Crystal record: CaFeCO4 (Cccm)

The starting structure is that of CaGaBO4 (Ccc2), with Ga replaced by Fe, and B replaced by C.

Method
VASP relaxed the atoms and the lattice in PBE+U, with PBE PAW potentials (C, O, Ca_pv, Fe_pv), a 520 eV cutoff, Gaussian smearing of 0.05 eV, U = 5.3 eV on Fe d and 3×3×4 k-points along the computed cell's own vectors. r2SCAN was run once at that geometry, with no U, from the same starting spins. The spins are collinear and spin–orbit coupling is left out, so no moment has an orbital part. An atom's moment is the part within a sphere round it, so the atoms' moments needn't add up to the cell's. In a test, such moments on V to Ni lay typically 0.2 to 0.4 μB from measured ordered moments. In a test, a search of spin orders like the one below ended with antiparallel spins for three in four known antiferromagnets, and with parallel ones for seven in eight ferromagnets.

Computing times, on virtual CPUs of a shared server
Method | k-points | Work | Runs | Total CPU time
PBE+U (VASP) | 3×3×4 | 1 cell of 28 atoms, relaxed | 8 | 8.3 h
r2SCAN (VASP) | 3×3×4 | 1 cell of 28 atoms, fixed geometry | 1 | 1.7 h
A total includes any relaxation, mostly from another method's geometry, and further runs for band edges, spin states, other properties or references, whose cells and meshes can differ.

A machine-learned potential finds that the relaxed structure, once disturbed, distorts and gains about 41 meV per atom or more. The atoms moved far, or the cell changed much in shape, as it relaxed. So its bonds may not be those of the starting structure. The PBE+U formation energy is against the pure elements, each relaxed by the same method but with no U on Fe. It includes the fitted corrections of Wang et al. (2021) that the Materials Project uses: −0.687 eV for each O and −2.256 eV for each Fe. In a test on known compounds, such values lay typically 0.05 eV per atom from measured enthalpies, and over 0.18 in one case of ten. It doesn't show whether the crystal is stable against other compounds.

Structure
The crystal is orthorhombic (Cccm). Its 28-atom cell in fractional coordinates:
a, b, c = 8.512, 8.512, 6.583 Å; α, β, γ = 90°, 90°, 116.91°
C 0.1741 0.3927 0.1309
C 0.6073 0.8259 0.6309
C 0.8259 0.6073 0.1309
C 0.3927 0.1741 0.6309
O 0.6717 0.9061 0.8032
O 0.4833 0.6687 0.6309
O 0.308 0.8811 0.1309
O 0.6687 0.4833 0.1309
O 0.5167 0.3313 0.6309
O 0.0939 0.3283 0.9585
O 0.1189 0.692 0.6309
O 0.8811 0.308 0.6309
O 0.6717 0.9061 0.4585
O 0.0939 0.3283 0.3032
O 0.9061 0.6717 0.9585
O 0.692 0.1189 0.1309
O 0.9061 0.6717 0.3032
O 0.3283 0.0939 0.8032
O 0.3313 0.5167 0.1309
O 0.3283 0.0939 0.4585
Ca 0.5317 0.8075 0.1309
Ca 0.1925 0.4683 0.6309
Ca 0.4683 0.1925 0.1309
Ca 0.8075 0.5317 0.6309
Fe 0.8257 0.1743 0.3809
Fe 0.1743 0.8257 0.8809
Fe 0.8257 0.1743 0.8809
Fe 0.1743 0.8257 0.3809

Spin moments in μB, in the same order of atoms:
PBE+U: 0.00 0.00 0.00 0.00 −0.02 0.00 0.00 0.00 0.00 −0.02 0.00 0.00 0.02 0.02 0.02 0.00 −0.02 0.02 0.00 −0.02 0.00 0.00 0.00 0.00 3.69 3.69 −3.69 −3.69
r2SCAN: 0.00 0.00 0.00 0.00 −0.04 0.00 0.00 0.00 0.00 −0.04 0.00 0.00 0.04 0.04 0.04 0.00 −0.04 0.04 0.00 −0.04 0.00 0.00 0.00 0.00 3.55 3.55 −3.55 −3.55

Results
Net spin moment of the 28-atom cell: PBE+U gives 0.00 μB, r2SCAN gives 0.00 μB
Formation energy: PBE+U gives −2.250 eV/atom
Volume: PBE+U gives 15.19 Å³ per atom

In PBE+U the state given has antiparallel spins that cancel, and a gap at the computed k-points. Its spins started with sizes of 5 μB on Fe. The crystal was first relaxed from a start with parallel spins, and two other patterns of signs were then tried at that geometry. The lower lay 35 meV per atom of Fe below the first state, so it was relaxed in its turn and is the one given. The first had parallel spins, with a net moment of 16.00 μB for this cell. An order that wasn't tried may lie lower. The relaxation kept the symmetry of the atoms and their starting spins. Any distortions of under 0.02 Å were then averaged out. The crystal started in the space group Ccc2 and ended in Cccm. That change may belong to this one state at 0 K, and need not be seen in a sample.